Relaxed structures: HfTi3O8

Biaxial strain was applied to HfTi3O8 in the (100) plane. Positive strain is tensile. Indices refer to the conventional cell of the ordered crystal (Cm). On the tetragonal axes of the simpler crystal in which Ti and Hf aren't told apart, (100) is of the type {001}. The atoms and the rest of the lattice relaxed, so that the only stress is the imposed one.

HfTi3O8 (Cm), -2% biaxial strain in the (100) plane, relaxed in r2SCAN (VASP):
{"group": "Cm", "cell": {"a": 10.793, "b": 3.768, "c": 7.503, "beta": 110.24}, "sites": [["Hf", "2a", 0.252, 0, 0.8734], ["O", "2a", 0.0422, 0, 0.2736], ["O", "2a", 0.0435, 0, 0.769], ["O", "2a", 0.1962, 0, 0.5896], ["O", "2a", 0.2006, 0, 0.1077], ["O", "2a", 0.2953, 0.5, 0.3979], ["O", "2a", 0.3096, 0.5, 0.9043], ["O", "2a", 0.4475, 0, 0.4752], ["O", "2a", 0.4652, 0, 0.9814], ["Ti", "2a", 0.0053, 0, 0.0059], ["Ti", "2a", 0.2492, 0, 0.3763], ["Ti", "2a", 0.4935, 0.5, 0.4957]]}

HfTi3O8 (Cm), -2% biaxial strain in the (100) plane, relaxed in PBEsol (GPAW):
{"group": "Cm", "cell": {"a": 10.796, "b": 3.769, "c": 7.5, "beta": 110.17}, "sites": [["Hf", "2a", 0.2518, 0, 0.8729], ["O", "2a", 0.0418, 0, 0.2737], ["O", "2a", 0.043, 0, 0.7685], ["O", "2a", 0.195, 0, 0.5876], ["O", "2a", 0.2004, 0, 0.1085], ["O", "2a", 0.2953, 0.5, 0.3979], ["O", "2a", 0.311, 0.5, 0.9045], ["O", "2a", 0.4471, 0, 0.4753], ["O", "2a", 0.4661, 0, 0.982], ["Ti", "2a", 0.0057, 0, 0.007], ["Ti", "2a", 0.2498, 0, 0.3766], ["Ti", "2a", 0.493, 0.5, 0.4955]]}

HfTi3O8 (Cm), -1% biaxial strain in the (100) plane, relaxed in r2SCAN (VASP):
{"group": "Cm", "cell": {"a": 10.664, "b": 3.807, "c": 7.579, "beta": 110.71}, "sites": [["Hf", "2a", 0.2521, 0, 0.8733], ["O", "2a", 0.0411, 0, 0.2728], ["O", "2a", 0.0412, 0, 0.7678], ["O", "2a", 0.1979, 0, 0.5906], ["O", "2a", 0.2026, 0, 0.1083], ["O", "2a", 0.2936, 0.5, 0.3971], ["O", "2a", 0.3076, 0.5, 0.9034], ["O", "2a", 0.4492, 0, 0.4753], ["O", "2a", 0.4672, 0, 0.9828], ["Ti", "2a", 0.0055, 0, 0.0065], ["Ti", "2a", 0.2489, 0, 0.3762], ["Ti", "2a", 0.4932, 0.5, 0.4959]]}

HfTi3O8 (Cm), -1% biaxial strain in the (100) plane, relaxed in PBEsol (GPAW):
{"group": "Cm", "cell": {"a": 10.66, "b": 3.808, "c": 7.576, "beta": 110.63}, "sites": [["Hf", "2a", 0.2519, 0, 0.8726], ["O", "2a", 0.0405, 0, 0.7671], ["O", "2a", 0.0406, 0, 0.2728], ["O", "2a", 0.1969, 0, 0.5886], ["O", "2a", 0.2026, 0, 0.1091], ["O", "2a", 0.2935, 0.5, 0.3968], ["O", "2a", 0.3089, 0.5, 0.9038], ["O", "2a", 0.4488, 0, 0.4753], ["O", "2a", 0.4683, 0, 0.9834], ["Ti", "2a", 0.0059, 0, 0.0081], ["Ti", "2a", 0.2495, 0, 0.3762], ["Ti", "2a", 0.4927, 0.5, 0.496]]}

HfTi3O8 (Cm), +1% biaxial strain in the (100) plane, relaxed in r2SCAN (VASP):
{"group": "Cm", "cell": {"a": 10.428, "b": 3.884, "c": 7.733, "beta": 111.5}, "sites": [["Hf", "2a", 0.2525, 0, 0.8721], ["O", "2a", 0.037, 0, 0.7648], ["O", "2a", 0.0388, 0, 0.2707], ["O", "2a", 0.2012, 0, 0.5917], ["O", "2a", 0.2064, 0, 0.1089], ["O", "2a", 0.2905, 0.5, 0.3949], ["O", "2a", 0.3036, 0.5, 0.9009], ["O", "2a", 0.4521, 0, 0.4761], ["O", "2a", 0.4708, 0, 0.9854], ["Ti", "2a", 0.0059, 0, 0.0102], ["Ti", "2a", 0.2485, 0, 0.3754], ["Ti", "2a", 0.4928, 0.5, 0.4987]]}

HfTi3O8 (Cm), +1% biaxial strain in the (100) plane, relaxed in PBEsol (GPAW):
{"group": "Cm", "cell": {"a": 10.408, "b": 3.885, "c": 7.729, "beta": 111.39}, "sites": [["Hf", "2a", 0.2524, 0, 0.8709], ["O", "2a", 0.0358, 0, 0.7632], ["O", "2a", 0.0381, 0, 0.2705], ["O", "2a", 0.2004, 0, 0.5894], ["O", "2a", 0.2066, 0, 0.1093], ["O", "2a", 0.2901, 0.5, 0.3942], ["O", "2a", 0.3046, 0.5, 0.901], ["O", "2a", 0.4519, 0, 0.4759], ["O", "2a", 0.4722, 0, 0.9862], ["Ti", "2a", 0.0064, 0, 0.0139], ["Ti", "2a", 0.2494, 0, 0.375], ["Ti", "2a", 0.4921, 0.5, 0.5005]]}

HfTi3O8 (Cm), +2% biaxial strain in the (100) plane, relaxed in r2SCAN (VASP):
{"group": "Cm", "cell": {"a": 10.327, "b": 3.922, "c": 7.809, "beta": 111.8}, "sites": [["Hf", "2a", 0.2528, 0, 0.871], ["O", "2a", 0.0352, 0, 0.7623], ["O", "2a", 0.0376, 0, 0.2693], ["O", "2a", 0.2026, 0, 0.5915], ["O", "2a", 0.2078, 0, 0.1085], ["O", "2a", 0.2892, 0.5, 0.3937], ["O", "2a", 0.3018, 0.5, 0.8994], ["O", "2a", 0.4532, 0, 0.4764], ["O", "2a", 0.4722, 0, 0.9865], ["Ti", "2a", 0.0061, 0, 0.0144], ["Ti", "2a", 0.2489, 0, 0.3748], ["Ti", "2a", 0.4927, 0.5, 0.5021]]}

HfTi3O8 (Cm), +2% biaxial strain in the (100) plane, relaxed in PBEsol (GPAW):
{"group": "Cm", "cell": {"a": 10.3, "b": 3.923, "c": 7.806, "beta": 111.68}, "sites": [["Hf", "2a", 0.2528, 0, 0.8699], ["O", "2a", 0.0338, 0, 0.7606], ["O", "2a", 0.0368, 0, 0.2692], ["O", "2a", 0.2019, 0, 0.5893], ["O", "2a", 0.2081, 0, 0.1089], ["O", "2a", 0.2886, 0.5, 0.3928], ["O", "2a", 0.3027, 0.5, 0.8989], ["O", "2a", 0.4531, 0, 0.4763], ["O", "2a", 0.4737, 0, 0.9879], ["Ti", "2a", 0.0065, 0, 0.0181], ["Ti", "2a", 0.2499, 0, 0.3744], ["Ti", "2a", 0.492, 0.5, 0.5037]]}

HfTi3O8 (Cm), +2% biaxial strain in the (100) plane, other dimensions held, relaxed in r2SCAN (VASP):
{"group": "Cm", "cell": {"a": 10.566, "b": 3.922, "c": 7.809, "beta": 111.49}, "sites": [["Hf", "2a", 0.2528, 0, 0.8713], ["O", "2a", 0.0387, 0, 0.7624], ["O", "2a", 0.0402, 0, 0.2703], ["O", "2a", 0.2007, 0, 0.5902], ["O", "2a", 0.2041, 0, 0.1067], ["O", "2a", 0.2925, 0.5, 0.3955], ["O", "2a", 0.3042, 0.5, 0.9009], ["O", "2a", 0.4502, 0, 0.4746], ["O", "2a", 0.4685, 0, 0.9848], ["Ti", "2a", 0.0057, 0, 0.0154], ["Ti", "2a", 0.2495, 0, 0.3753], ["Ti", "2a", 0.4929, 0.5, 0.5027]]}

HfTi3O8 (Cm), +2% biaxial strain in the (100) plane, other dimensions held, relaxed in PBEsol (GPAW):
{"group": "Cm", "cell": {"a": 10.558, "b": 3.923, "c": 7.806, "beta": 111.45}, "sites": [["Hf", "2a", 0.2528, 0, 0.8705], ["O", "2a", 0.0377, 0, 0.7607], ["O", "2a", 0.0394, 0, 0.2701], ["O", "2a", 0.1999, 0, 0.588], ["O", "2a", 0.2041, 0, 0.1072], ["O", "2a", 0.2922, 0.5, 0.3949], ["O", "2a", 0.3053, 0.5, 0.9007], ["O", "2a", 0.4498, 0, 0.4744], ["O", "2a", 0.4698, 0, 0.9859], ["Ti", "2a", 0.0062, 0, 0.0187], ["Ti", "2a", 0.2505, 0, 0.3753], ["Ti", "2a", 0.4924, 0.5, 0.5038]]}
